Relaxed structures: Cd3SSe2

In Cd3SSe2, one S atom in 6 was replaced by P or As. All runs used one cell of 36 atoms, in which the atoms and the lattice relaxed.

P substituting for S in Cd3SSe2 (Cc), 1 in 6, spin-polarized, relaxed in r2SCAN:
36
Lattice="-1.1916 -6.3665 -6.9761 -1.253 6.4234 -7.0174 9.8922 -0.025 -7.0268" pbc="T T T"
Cd 6.205 -0.981 -17.518
S 4.999 1.087 -16.629
Cd 4.918 0.974 -14.081
Cd 8.686 -5.41 -14.036
Cd 8.648 3.276 -13.953
Cd 4.995 -3.032 -13.905
Cd 1.393 -0.963 -13.9
Se 7.514 -3.232 -13.097
P 3.762 -1.026 -13.053
Se 0.005 1.128 -13.057
Se 7.431 1.073 -13.113
Se 3.751 3.178 -13.079
S 7.432 5.346 -13.104
Cd 7.441 -3.247 -10.452
Cd 3.688 -1.006 -10.549
Cd 7.493 1.043 -10.459
Cd 3.827 -5.309 -10.417
Cd 0.035 -3.242 -10.405
Cd 0.112 1.102 -10.406
Cd 3.708 3.123 -10.421
Se 6.198 -1.084 -9.568
Se -1.193 -1.043 -9.566
Se 6.222 3.203 -9.599
Se -1.2 3.26 -9.573
Se 2.479 5.331 -9.594
Se 2.526 -3.175 -9.52
S 2.506 1.054 -9.543
Cd 2.494 1.038 -6.993
Cd 2.488 -3.104 -6.876
Cd 6.277 -1.084 -6.925
Cd -1.122 -1.035 -6.916
S 1.281 -1.01 -6.06
Se 4.991 1.078 -6.093
Se 1.267 3.212 -6.081
Cd 1.249 -0.993 -3.505
S 0.013 1.041 -2.587

P substituting for S in Cd3SSe2 (Cc), 1 in 6, spin-polarized, relaxed in PBEsol:
36
Lattice="-1.1983 -6.3238 -6.9222 -1.2085 6.3295 -6.9256 9.847 -0.006 -6.9725" pbc="T T T"
Cd 6.192 -0.99 -17.35
S 5.003 1.048 -16.445
Cd 8.643 -5.351 -13.913
Cd 4.948 0.926 -13.906
Cd 4.947 -3.021 -13.802
Cd 1.414 -1.047 -13.754
Cd 8.629 3.245 -13.824
Se 7.455 -3.198 -12.993
Se 7.437 1.063 -12.991
Se 3.768 3.124 -12.952
S 7.428 5.292 -12.967
P 3.751 -1.027 -12.936
Se 0.042 1.058 -12.933
Cd 3.691 -0.977 -10.458
Cd 7.393 -3.22 -10.369
Cd 7.49 1.028 -10.365
Cd 3.81 -5.266 -10.319
Cd 0.045 -3.241 -10.306
Cd 0.136 1.059 -10.305
Cd 3.708 3.082 -10.319
Se 2.524 -3.139 -9.451
Se -1.175 -1.062 -9.473
Se 6.177 -1.067 -9.486
Se -1.171 3.194 -9.477
Se 6.21 3.164 -9.517
Se 2.496 5.264 -9.483
S 2.509 1.037 -9.444
Cd 6.249 -1.063 -6.866
Cd 2.486 1.004 -6.915
Cd 2.476 -3.1 -6.828
Cd -1.105 -1.053 -6.845
S 1.281 -1.029 -6.008
Se 4.967 1.07 -6.03
Se 1.261 3.149 -6.011
Cd 1.244 -0.988 -3.478
S 0.029 1.025 -2.549

As substituting for S in Cd3SSe2 (Cc), 1 in 6, spin-polarized, relaxed in r2SCAN:
36
Lattice="-1.2307 -6.3597 -7.0317 -1.2376 6.3604 -7.031 9.9583 -0.0057 -7.0562" pbc="T T T"
Cd 6.265 -0.998 -17.625
S 5.024 1.041 -16.719
Cd 5.104 0.97 -14.182
Cd 8.715 -5.383 -14.114
Cd 5.091 -3.074 -14.091
Cd 1.314 -1.056 -14.016
Cd 8.707 3.259 -14.022
Se 7.552 -3.201 -13.151
As 3.725 -1.029 -13.09
Se 7.538 1.047 -13.145
Se -0.019 1.063 -13.112
Se 3.786 3.079 -13.138
S 7.483 5.317 -13.148
Cd 3.822 -5.288 -10.474
Cd 0.017 -3.258 -10.465
Cd 7.468 -3.223 -10.5
Cd 3.724 -0.985 -10.503
Cd 7.558 1.019 -10.486
Cd 0.111 1.062 -10.459
Cd 3.718 3.09 -10.473
Se 6.257 3.191 -9.692
Se 2.484 5.291 -9.66
Se 2.51 -3.171 -9.568
Se -1.216 -1.07 -9.61
Se 6.237 -1.076 -9.563
S 2.497 1.055 -9.552
Se -1.22 3.206 -9.614
Cd -1.088 -1.064 -6.965
Cd 2.508 1.026 -7.001
Cd 2.495 -3.142 -6.925
Cd 6.298 -1.072 -6.919
S 1.307 -1.039 -6.095
Se 5.021 1.127 -6.108
Se 1.235 3.16 -6.084
Cd 1.234 -0.996 -3.539
S 0.01 1.032 -2.582

As substituting for S in Cd3SSe2 (Cc), 1 in 6, spin-polarized, relaxed in PBEsol:
36
Lattice="-1.2135 -6.3399 -6.9575 -1.2156 6.339 -6.9563 9.8346 -0.0023 -6.9875" pbc="T T T"
Cd 6.172 -0.992 -17.427
S 4.981 1.055 -16.537
Cd 4.962 0.983 -14.004
Cd 4.954 -3.093 -13.908
Cd 1.316 -1.06 -13.86
Cd 8.606 3.253 -13.876
Se 7.443 -3.2 -13.041
As 3.728 -1.03 -12.969
Se 0.015 1.06 -12.975
Se 7.428 1.063 -13.035
Se 3.745 3.13 -12.998
S 7.418 5.305 -13.009
Cd 3.789 -5.271 -10.362
Cd 7.38 -3.216 -10.415
Cd 3.676 -0.978 -10.41
Cd 7.477 1.024 -10.405
Cd 3.69 3.081 -10.361
Cd 0.023 -3.25 -10.345
Cd 0.118 1.057 -10.342
Se 6.2 3.169 -9.579
Se 2.497 -3.159 -9.47
Se -1.191 -1.067 -9.516
Se 6.177 -1.068 -9.495
S 2.483 1.053 -9.456
Se -1.186 3.198 -9.516
Se 2.477 5.274 -9.545
Cd -1.217 -5.36 -6.981
Cd -1.111 -1.058 -6.889
Cd 6.245 -1.066 -6.872
Cd 2.469 1.006 -6.929
Cd 2.46 -3.111 -6.848
S 1.267 -1.034 -6.033
Se 4.953 1.067 -6.042
Se 1.242 3.147 -6.018
Cd 1.227 -0.991 -3.501
S 0.025 1.025 -2.557

As substituting for S in Cd3SSe2 (Cc), 1 in 6, spin-polarized, relaxed in HSE06:
36
Lattice="-1.2437 -6.3826 -7.0527 -1.2258 6.3559 -7.0316 9.9924 0.0024 -7.0721" pbc="T T T"
Cd 6.295 -1.01 -17.662
S 5.05 1.024 -16.735
Cd 5.115 -3.117 -14.152
Cd 5.162 0.956 -14.191
Cd 8.744 -5.388 -14.139
Cd 1.301 -1.113 -14.04
Cd 8.743 3.262 -14.049
Se 7.565 -3.203 -13.18
Se 7.589 1.044 -13.164
Se 3.813 3.061 -13.162
S 7.521 5.325 -13.168
As 3.719 -1.044 -13.105
Se -0.002 1.036 -13.135
Cd 3.833 -5.303 -10.495
Cd 0.016 -3.279 -10.483
Cd 7.482 -3.233 -10.522
Cd 3.74 -0.975 -10.503
Cd 0.114 1.049 -10.477
Cd 7.597 1.022 -10.501
Cd 3.732 3.094 -10.493
Se 6.283 3.198 -9.724
Se 2.504 5.295 -9.667
Se 2.519 -3.179 -9.599
Se -1.216 -1.086 -9.627
Se 6.263 -1.073 -9.584
S 2.505 1.06 -9.565
Se -1.22 3.195 -9.629
Cd 2.503 -3.163 -6.952
Cd -1.085 -1.081 -6.978
Cd 2.516 1.016 -7.009
Cd 6.318 -1.073 -6.936
S 1.314 -1.058 -6.109
Se 5.038 1.133 -6.115
Se 1.232 3.141 -6.084
Cd 1.236 -1.001 -3.546
S 0.017 1.032 -2.578
